Relaxed structures: GeSi3O8

A uniaxial stress strained GeSi3O8 along [010]. Positive strain is tensile. Indices refer to the conventional cell of the ordered crystal (C2). On the tetragonal axes of the simpler crystal in which Si and Ge aren't told apart, [010] is of the type <110>. The atoms and the rest of the lattice relaxed, so that the only stress is the imposed one.

GeSi3O8 (C2), -2.4% uniaxial strain along [010], relaxed in PBEsol (VASP):
{"group": "C2", "cell": {"a": 7.131, "b": 6.94, "c": 7.0, "beta": 90.21}, "sites": [["Ge", "2a", 0, 0.1905, 0], ["O", "4c", 0.0505, 0.3225, 0.795], ["O", "4c", 0.0662, 0.6834, 0.6816], ["O", "4c", 0.1716, 0.947, 0.4298], ["O", "4c", 0.192, 0.0456, 0.0566], ["Si", "2b", 0, 0.8119, 0.5], ["Si", "4c", 0.1921, 0.5004, 0.7472]]}

GeSi3O8 (C2), -1.2% uniaxial strain along [010], relaxed in PBEsol (VASP):
{"group": "C2", "cell": {"a": 7.124, "b": 7.025, "c": 7.006, "beta": 90.24}, "sites": [["Ge", "2a", 0, 0.193, 0], ["O", "4c", 0.0512, 0.3252, 0.7966], ["O", "4c", 0.0686, 0.6813, 0.6798], ["O", "4c", 0.1702, 0.9436, 0.4278], ["O", "4c", 0.1911, 0.0485, 0.0569], ["Si", "2b", 0, 0.8092, 0.5], ["Si", "4c", 0.1932, 0.5004, 0.7476]]}

GeSi3O8 (C2), +1.2% uniaxial strain along [010], relaxed in PBEsol (VASP):
{"group": "C2", "cell": {"a": 7.11, "b": 7.196, "c": 7.016, "beta": 90.29}, "sites": [["Ge", "2a", 0, 0.1981, 0], ["O", "4c", 0.0527, 0.3306, 0.7998], ["O", "4c", 0.0738, 0.677, 0.6759], ["O", "4c", 0.167, 0.9368, 0.4234], ["O", "4c", 0.1892, 0.0543, 0.0578], ["Si", "2b", 0, 0.8038, 0.5], ["Si", "4c", 0.1958, 0.5003, 0.7483]]}

GeSi3O8 (C2), +2.4% uniaxial strain along [010], relaxed in PBEsol (VASP):
{"group": "C2", "cell": {"a": 7.108, "b": 7.281, "c": 7.024, "beta": 90.32}, "sites": [["Ge", "2a", 0, 0.2008, 0], ["O", "4c", 0.0537, 0.3334, 0.8015], ["O", "4c", 0.0771, 0.6748, 0.6736], ["O", "4c", 0.1649, 0.9332, 0.4205], ["O", "4c", 0.1882, 0.0574, 0.0583], ["Si", "2b", 0, 0.801, 0.5], ["Si", "4c", 0.1975, 0.5002, 0.7488]]}

GeSi3O8 (C2), +2.4% uniaxial strain along [010], other dimensions held, relaxed in PBEsol (VASP):
{"group": "C2", "cell": {"a": 7.115, "b": 7.281, "c": 7.01, "beta": 90.26}, "sites": [["Ge", "2a", 0, 0.2005, 0], ["O", "4c", 0.0537, 0.3334, 0.8013], ["O", "4c", 0.077, 0.6749, 0.6738], ["O", "4c", 0.1649, 0.9334, 0.4208], ["O", "4c", 0.1882, 0.0572, 0.058], ["Si", "2b", 0, 0.8011, 0.5], ["Si", "4c", 0.1974, 0.5003, 0.7488]]}
